Relaxed structures: RbSbS2

In RbSbS2, one S atom in 16 (site 4 of 4) was replaced by N or As. All runs used one cell of 32 atoms, in which the atoms and the lattice relaxed.

RbSbS2 (P-1), relaxed in HSE06:
{"group": "P-1", "cell": {"a": 6.661, "b": 6.669, "c": 12.079, "alpha": 90.06, "beta": 100.23, "gamma": 90.1}, "sites": [["Rb", "2i", 0.0253, 0.7311, 0.8836], ["Rb", "2i", 0.4737, 0.7317, 0.6159], ["S", "2i", 0.0241, 0.1618, 0.3871], ["S", "2i", 0.09, 0.2167, 0.849], ["S", "2i", 0.4105, 0.2171, 0.6514], ["S", "2i", 0.4764, 0.1614, 0.1132], ["Sb", "2i", 0.0406, 0.1944, 0.6217], ["Sb", "2i", 0.4599, 0.1947, 0.8788]]}

N substituting for S (site 4 of 4) in RbSbS2 (P-1), 1 in 16, spin-polarized, relaxed in HSE06:
32
Lattice="5.7984 7.3662 0.9224 7.4642 -5.7607 -0.4546 -4.314 0.9261 -11.903" pbc="T T T"
Rb 3.622 -4.449 -11.889
Sb -0.558 -1.836 -11.774
S 3.761 -1.158 -11.846
Sb 6.154 -1.133 -11.439
Rb 2.712 2.087 -11.205
S -0.647 2.328 -11.208
S 2.869 5.374 -11.186
N 5.978 3.645 -10.755
S 5.75 -1.721 -8.751
Sb 5.683 3.026 -8.823
Rb 2.407 -1.29 -8.697
Sb -1.022 1.726 -8.417
Rb 1.45 5.239 -8.051
S 4.943 5.217 -8.119
S 1.37 1.915 -8.047
S 7.941 2.793 -7.992
S -1.194 1.244 -5.792
S 2.012 -2.625 -5.694
S 5.282 1.965 -5.598
Rb 5.307 -1.449 -5.512
Sb 1.161 1.677 -5.36
Sb 7.586 2.335 -5.246
S 1.223 4.059 -4.968
Rb 4.455 5.078 -4.849
Sb 8.283 -1.869 -2.666
Rb 4.078 1.181 -2.568
S 0.68 1.51 -2.596
S 3.95 -2.346 -2.518
S 7.411 2.164 -2.42
Sb 7.416 4.559 -2.142
Rb 10.737 1.934 -1.927
S 3.177 4.257 -1.765

N substituting for S (site 4 of 4) in RbSbS2 (P-1), 1 in 16, spin-polarized, relaxed in PBEsol:
32
Lattice="5.6138 7.1861 0.906 7.223 -5.6167 -0.45 -4.1702 0.9125 -11.8141" pbc="T T T"
Rb 3.376 -4.299 -11.812
S 3.627 -1.088 -11.767
Sb -0.537 -1.742 -11.661
S -0.604 2.127 -11.16
Rb 2.721 2.078 -11.119
S 2.67 5.305 -11.123
Sb -1.19 4.468 -10.9
N 5.77 3.54 -10.631
S 5.547 -1.723 -8.716
Rb 2.343 -1.235 -8.652
Sb 5.472 2.977 -8.67
Sb -0.956 1.568 -8.398
S 1.436 1.861 -8.002
Rb 1.388 5.127 -8.001
S 4.745 5.228 -8.019
S 7.777 2.738 -7.897
S -1.179 1.155 -5.761
S 1.976 -2.502 -5.659
S 5.059 1.913 -5.661
Rb 5.134 -1.441 -5.491
Sb 1.181 1.616 -5.317
Sb 7.387 2.272 -5.225
S 1.198 4.024 -4.952
Rb 4.331 4.972 -4.796
Sb 8.021 -1.754 -2.66
Rb 3.935 1.131 -2.588
S 0.624 1.464 -2.592
S 3.862 -2.25 -2.483
S 7.11 2.089 -2.406
Sb 7.115 4.497 -2.094
Rb 10.356 1.881 -1.884
S 3.181 4.166 -1.762

N substituting for S (site 4 of 4) in RbSbS2 (P-1), 1 in 16, spin-polarized, relaxed in r2SCAN:
32
Lattice="5.7 7.2997 0.8844 7.3571 -5.7188 -0.4777 -4.1967 0.9421 -11.8855" pbc="T T T"
Rb 3.534 -4.386 -11.907
S 3.717 -1.103 -11.873
Sb -0.468 -1.796 -11.746
Sb 6.119 -1.085 -11.457
Rb 2.759 2.102 -11.203
S -0.59 2.317 -11.222
S 2.841 5.385 -11.212
N 5.948 3.607 -10.775
S 5.682 -1.695 -8.769
Sb 5.642 2.977 -8.839
Rb 2.405 -1.247 -8.714
Sb -0.999 1.699 -8.453
S 1.403 1.898 -8.064
Rb 1.462 5.22 -8.07
S 4.879 5.173 -8.123
S 7.92 2.771 -8.005
S -1.191 1.202 -5.804
S 2.049 -2.577 -5.702
S 5.214 1.938 -5.665
Rb 5.259 -1.445 -5.517
Sb 1.177 1.624 -5.378
Sb 7.527 2.304 -5.283
S 1.248 4.021 -4.999
Rb 4.424 5.048 -4.85
Sb 8.152 -1.835 -2.727
Rb 4.019 1.159 -2.61
S 0.657 1.489 -2.604
S 3.948 -2.298 -2.499
S 7.263 2.163 -2.431
Sb 7.292 4.565 -2.162
Rb 10.563 1.903 -1.994
S 3.166 4.235 -1.784

As substituting for S (site 4 of 4) in RbSbS2 (P-1), 1 in 16, spin-polarized, relaxed in HSE06:
32
Lattice="5.8322 7.3739 0.9925 7.5186 -5.7708 -0.5157 -4.3341 0.8236 -12.0526" pbc="T T T"
S 3.752 -1.316 -12.085
Sb -0.599 -1.815 -11.987
Sb 6.145 -1.126 -11.691
Rb -3.627 1.15 -11.563
Rb 2.701 1.974 -11.293
S -0.593 2.366 -11.299
S 2.871 5.279 -11.308
As 6.206 3.121 -11.065
S 5.789 -1.707 -8.915
Rb 2.357 -1.438 -8.862
Sb -1.011 1.765 -8.537
Sb 5.561 2.729 -8.484
S 4.95 5.042 -8.182
S 1.384 1.872 -8.125
Rb 1.472 5.162 -8.148
S 7.928 2.646 -7.893
S -1.187 1.257 -5.897
S 2.079 -2.686 -5.754
Rb 5.347 -1.445 -5.641
S 5.369 1.954 -5.523
Sb 1.166 1.668 -5.42
Sb 7.7 2.295 -5.254
S 1.238 4.046 -5.012
Rb 4.523 5.069 -4.905
Sb 8.305 -1.922 -2.751
S 3.943 -2.306 -2.577
S 0.698 1.47 -2.636
Rb 4.132 1.182 -2.519
Rb 10.788 1.999 -2.475
S 7.469 2.141 -2.307
Sb 7.447 4.522 -2.105
S 3.142 4.264 -1.78

As substituting for S (site 4 of 4) in RbSbS2 (P-1), 1 in 16, spin-polarized, relaxed in PBEsol:
32
Lattice="5.7332 7.1923 0.9955 7.3106 -5.5659 -0.5187 -4.23 0.76 -11.9415" pbc="T T T"
S 3.583 -1.193 -11.985
Sb -0.57 -1.923 -11.835
Sb 5.978 -0.956 -11.567
Rb -3.561 1.149 -11.41
Rb 2.674 1.953 -11.182
S -0.538 2.301 -11.186
S 2.761 5.183 -11.213
As 6.047 2.804 -10.991
S 5.607 -1.557 -8.841
Rb 2.27 -1.397 -8.826
Sb -0.991 1.686 -8.517
Sb 5.6 2.543 -8.361
S 1.407 1.776 -8.054
S 4.827 4.833 -8.114
Rb 1.458 4.988 -8.097
S 7.957 2.569 -7.76
S -1.211 1.146 -5.852
S 2.026 -2.526 -5.722
Rb 5.197 -1.424 -5.587
S 5.279 1.877 -5.535
Sb 1.144 1.555 -5.349
Sb 7.619 2.246 -5.094
S 1.23 3.963 -4.982
Rb 4.441 4.934 -4.856
Sb 8.058 -1.746 -2.758
S 0.638 1.413 -2.598
S 3.886 -2.205 -2.54
Rb 3.994 1.167 -2.501
Rb 10.505 1.996 -2.444
S 7.19 2.155 -2.3
Sb 7.255 4.56 -2.031
S 3.12 4.21 -1.779

As substituting for S (site 4 of 4) in RbSbS2 (P-1), 1 in 16, spin-polarized, relaxed in r2SCAN:
32
Lattice="5.807 7.3578 0.9978 7.3742 -5.663 -0.5682 -4.2211 0.735 -12.0263" pbc="T T T"
S 3.693 -1.275 -12.117
Sb -0.561 -1.867 -11.975
Sb 6.095 -1.064 -11.717
Rb -3.506 1.097 -11.465
Rb 2.787 1.952 -11.257
S -0.476 2.315 -11.281
S 2.864 5.254 -11.323
As 6.205 3.049 -11.09
S 5.698 -1.678 -8.941
Rb 2.318 -1.448 -8.923
Sb -0.945 1.682 -8.536
Sb 5.615 2.662 -8.488
S 4.916 4.961 -8.18
Rb 1.498 5.077 -8.17
S 1.458 1.793 -8.1
S 7.981 2.621 -7.874
S -1.153 1.171 -5.886
S 2.069 -2.653 -5.798
Rb 5.265 -1.427 -5.661
S 5.353 1.938 -5.563
Sb 1.207 1.584 -5.391
Sb 7.688 2.29 -5.213
S 1.281 3.98 -5.027
Rb 4.506 5.047 -4.896
Sb 8.146 -1.811 -2.82
S 3.887 -2.235 -2.602
S 0.68 1.454 -2.597
Rb 4.087 1.191 -2.535
Rb 10.654 2.054 -2.514
S 7.333 2.216 -2.313
Sb 7.348 4.612 -2.119
S 3.137 4.276 -1.79
